Relaxed structures: Li2UMo2O10

One point defect at a time was put into Li2UMo2O10: O vacancy (site 1 of 5); O vacancy (site 2 of 5); O vacancy (site 4 of 5). The perfect cell has 30 atoms. In each cell the atoms and the lattice relaxed.

Li2UMo2O10 (P-1), relaxed in r2SCAN:
{"group": "P-1", "cell": {"a": 5.392, "b": 5.817, "c": 8.242, "alpha": 108.11, "beta": 100.46, "gamma": 104.61}, "sites": [["Li", "2i", 0.4768, 0.2149, 0.4264], ["Mo", "2i", 0.0814, 0.3461, 0.6949], ["O", "2i", 0.0238, 0.6259, 0.8242], ["O", "2i", 0.2084, 0.2075, 0.8441], ["O", "2i", 0.2214, 0.8721, 0.4555], ["O", "2i", 0.3045, 0.4315, 0.5778], ["O", "2i", 0.31, 0.0612, 0.1593], ["U", "1a", 0, 0, 0]]}

A neutral O vacancy (site 1 of 5) in Li2UMo2O10 (P-1), 30-atom cell, relaxed in r2SCAN:
29
Lattice="3.9626 5.5381 -0.0122 2.873 -2.4612 -7.4444 -6.8564 5.5464 -0.1693" pbc="T T T"
U 1.472 3.074 -7.516
O -2.495 2.871 -6.492
O -0.941 6.897 -6.516
O 0.456 1.349 -6.434
O 2.056 -1.051 -6.257
O 2.841 2.953 -6.346
O 0.427 4.399 -6.052
Mo 1.131 0.149 -5.299
Mo -0.418 5.741 -5.25
Li -2.42 3.019 -4.359
O 3.828 4.906 -4.402
O -1.765 5.086 -4.351
Li 3.082 2.987 -4.347
O 2.184 1 -4.197
O 0.681 6.553 -4.16
O -0.796 2.121 -3.478
O 1.565 3.71 -3.332
Li 2.322 5.684 -3.31
O -4.005 3.852 -3.244
Li -3.23 5.825 -3.2
O -2.495 7.86 -3.174
Mo 0.405 2.803 -2.404
Mo -1.197 8.556 -2.255
O 1.136 1.514 -1.381
O -0.427 3.962 -1.34
O 2.799 5.462 -1.347
O -2.763 5.642 -1.25
O -0.528 7.41 -1.062
U -6.695 5.43 -0.274

A neutral O vacancy (site 1 of 5) in Li2UMo2O10 (P-1), 30-atom cell, relaxed in PBEsol:
29
Lattice="3.9744 5.5014 0.0066 2.9057 -2.4873 -7.4127 -7.0049 5.6006 -0.1942" pbc="T T T"
U 1.43 3.069 -7.482
O -2.612 2.937 -6.478
O -0.99 6.877 -6.511
O 0.487 1.327 -6.406
O 2.029 -1.12 -6.267
O 2.793 3.018 -6.289
O 0.305 4.335 -6.051
Mo 1.164 0.112 -5.289
Mo -0.474 5.714 -5.246
Li -2.509 3.024 -4.356
Li 3.079 2.957 -4.307
O 3.87 4.885 -4.331
O -1.829 5.116 -4.318
O 2.269 0.945 -4.225
O 0.668 6.506 -4.184
O -0.887 2.165 -3.409
O 1.525 3.677 -3.347
O -4.141 3.869 -3.283
Li 2.315 5.657 -3.293
Li -3.326 5.836 -3.203
O -2.659 7.909 -3.121
Mo 0.354 2.832 -2.371
Mo -1.328 8.587 -2.241
O 1.081 1.522 -1.373
O 2.816 5.367 -1.353
O -0.412 4.031 -1.299
O -2.826 5.596 -1.278
O -0.662 7.441 -1.05
U -6.845 5.48 -0.305

A neutral O vacancy (site 2 of 5) in Li2UMo2O10 (P-1), 30-atom cell, relaxed in r2SCAN:
29
Lattice="3.9738 5.5297 0.0716 2.9224 -2.5965 -7.5267 -6.8086 5.4866 0.025" pbc="T T T"
O 0.53 1.417 -6.363
O 2.924 2.943 -6.395
O -2.572 2.67 -6.282
O 1.999 -1.067 -6.219
O -1.068 6.857 -6.24
O 0.601 4.548 -6.094
Mo 1.126 0.139 -5.246
Mo -0.378 5.651 -5.104
Li 3.176 2.857 -4.361
O -1.626 4.73 -4.31
O 3.81 4.868 -4.32
Li -2.304 2.788 -4.24
O 2.242 0.834 -4.097
O 0.678 6.399 -3.913
O -2.035 7.483 -3.493
O -0.679 2.029 -3.401
O 1.693 3.591 -3.196
Li 2.35 5.579 -3.16
Li -3.051 5.462 -3.104
O -3.597 3.467 -2.848
Mo 0.405 2.841 -2.293
Mo -1.066 8.19 -2.225
O -0.475 4.11 -1.394
O 2.655 5.626 -1.166
O -2.784 5.834 -1.159
O 1.04 1.626 -1.135
O -1.984 9.197 -1.086
U -1.402 5.651 -0.006
U -2.832 10.963 0.084

A neutral O vacancy (site 2 of 5) in Li2UMo2O10 (P-1), 30-atom cell, relaxed in PBEsol:
29
Lattice="3.9923 5.5066 0.098 2.919 -2.6097 -7.5001 -6.9012 5.5082 -0.012" pbc="T T T"
O 2.901 2.981 -6.369
O 0.532 1.423 -6.338
O -2.676 2.718 -6.275
O 1.951 -1.098 -6.238
O -1.121 6.846 -6.22
O 0.538 4.519 -6.106
Mo 1.122 0.123 -5.242
Mo -0.419 5.631 -5.1
Li 3.174 2.838 -4.345
O -1.668 4.725 -4.286
O 3.818 4.859 -4.27
Li -2.373 2.785 -4.246
O 2.272 0.794 -4.109
O 0.653 6.373 -3.921
O -2.119 7.499 -3.488
O -0.748 2.043 -3.369
O 1.653 3.564 -3.207
Li -3.116 5.465 -3.11
Li 2.328 5.558 -3.134
O -3.681 3.454 -2.857
Mo 0.359 2.847 -2.281
Mo -1.148 8.187 -2.21
O -0.488 4.133 -1.37
O 2.669 5.555 -1.157
O -2.814 5.824 -1.179
O 0.996 1.621 -1.135
O -2.036 9.202 -1.06
U -1.43 5.658 -0.012
U -2.913 10.958 0.073

A neutral O vacancy (site 4 of 5) in Li2UMo2O10 (P-1), 30-atom cell, relaxed in r2SCAN:
29
Lattice="3.8439 5.6118 0.0564 2.8463 -2.6327 -7.4545 -6.8032 5.7346 -0.1057" pbc="T T T"
U -0.096 8.678 -7.501
O 0.341 1.404 -6.306
O -2.608 2.959 -6.341
O 2.677 2.988 -6.272
O -1.174 7.035 -6.323
O 1.925 -1.04 -6.19
O 0.33 4.62 -6.148
Mo 1.037 0.166 -5.22
Mo -0.554 5.809 -5.176
Li -2.213 2.882 -4.427
Li 3.025 2.991 -4.3
O -1.824 4.97 -4.282
O 3.633 4.965 -4.265
O 2.144 0.927 -4.092
O 0.566 6.595 -4.074
O -2.17 7.852 -3.516
O -0.797 2.099 -3.364
O 1.539 3.716 -3.171
Li -3.091 6.077 -3.215
Li 2.157 5.733 -3.142
Mo 0.328 2.861 -2.255
Mo -1.153 8.454 -2.227
O -1.812 9.87 -1.396
O -0.545 4.037 -1.254
O -2.818 5.715 -1.29
O 1.039 1.627 -1.17
O 2.528 5.664 -1.153
O -0.307 7.255 -1.208
U -1.494 5.708 -0.048
